Relaxed structures: TaCo2Ag

The amount of V in TaCo2Ag was varied, by putting it in place of one Ta atom in cells of 32 and 16 atoms. In each cell the atoms and the lattice relaxed.

V substituting for Ta in TaCo2Ag (P4/mmm), 12.5% V, relaxed in PBE (Quantum ESPRESSO):
{"group": "I4/mmm", "cell": {"a": 8.012, "c": 13.511}, "sites": [["Ag", "8f", 0.25, 0.25, 0.25], ["Ag", "8h", 0.2481, 0.2481, 0], ["Co", "16n", 0, 0.2448, 0.1236], ["Co", "16n", 0, 0.2503, 0.3754], ["Ta", "2b", 0, 0, 0.5], ["Ta", "4c", 0, 0.5, 0], ["Ta", "4d", 0, 0.5, 0.25], ["Ta", "4e", 0, 0, 0.2501], ["V", "2a", 0, 0, 0]]}

V substituting for Ta in TaCo2Ag (P4/mmm), 25% V, relaxed in PBE (Quantum ESPRESSO):
{"group": "I4/mmm", "cell": {"a": 7.981, "c": 6.744}, "sites": [["Ag", "8h", 0.2498, 0.2498, 0], ["Co", "16n", 0, 0.2448, 0.2456], ["Ta", "2b", 0, 0, 0.5], ["Ta", "4c", 0, 0.5, 0], ["V", "2a", 0, 0, 0]]}
